Crystal record: Sc5Y3N8 (R-3m)

Sc5Y3N8 was built from Sc5Al3N8 (R-3m; itself made from ScN by substitution) by replacing Al by Y.

Structure relaxed by r2SCAN in a DFT program. Relaxed separately: the hybrid HSE06.

Computing times, on virtual CPUs of a shared Intel Xeon server
Method | k-points | One run
r2SCAN | 10×10×10 | 2.9 min on 2 CPUs
r2SCAN0 | 5×5×5 | 84 s on 6 CPUs
HSE06 | 5×5×5 | 64 s on 4 CPUs
One run is the wall time to compute the 16-atom cell from scratch, at fixed geometry with those k-points, plus any analysis of its bands, orbitals and charges, which differs between methods. Semilocal runs correct the energies, forces and stresses of r2SCAN0 and HSE06 for a coarse k-mesh, and a single run's time leaves them out.

For the thermal conductivity, force constants were fitted to randomly displaced supercells, with k-meshes of their own, for the phonons' Boltzmann equation with three-phonon, four-phonon and isotope scattering. The crystal is perfect, ordered and at its 0 K volume, and conduction and scattering by electrons are left out. With r2SCAN or PBEsol, half of about 90 measured crystals came within a fifth and nine in ten within a factor of 2, not counting the softest and most anharmonic, for which no value is given. Heat that tunnels between modes is added, by Wigner's formula. A random alloy can conduct several times less than an ordered one, and tens of times less if its masses differ widely. A learned potential lacks long-range dipole forces, and is typically 10 to 25% from DFT. The HSE06 k-mesh is coarse, which can put its gap about 0.05 eV off.

data_Sc5Y3N8
_symmetry_space_group_name_H-M 'R-3m'
_symmetry_Int_Tables_number 166
_cell_length_a 3.29
_cell_length_b 3.29
_cell_length_c 64.463
_cell_angle_alpha 90
_cell_angle_beta 90
_cell_angle_gamma 120
loop_
_atom_site_label
_atom_site_fract_x
_atom_site_fract_y
_atom_site_fract_z
N1 0 0 0.3134
N2 0 0 0.0647
N3 0 0 0.4378
N4 0 0 0.1891
Y1 0 0 0.3757
Y2 0 0 0.5
Sc1 0 0 0
Sc2 0 0 0.2487
Sc3 0 0 0.1243

Band gap (eV): r2SCAN gives 0.36, HSE06 gives 0.90
Formation energy (eV/atom): r2SCAN gives −2.059, HSE06 gives −1.946
Volume per atom (Å³): r2SCAN gives 12.59, HSE06 gives 12.50
Mean lattice thermal conductivity at 300 K (W/(m K)): r2SCAN gives 13.8

In r2SCAN the valence edge is mainly N p; the conduction edge is mainly Sc d and Y d. r2SCAN0 typically makes a semiconductor's gap 0.7 eV too wide. The hybrid r2SCAN0 in a DFT program disagrees on the band gap, giving 1.86 eV. PBEsol in a DFT program disagrees on the band gap, giving 0.00 eV.

At 0 K, r2SCAN finds no imaginary vibration at the zone centre.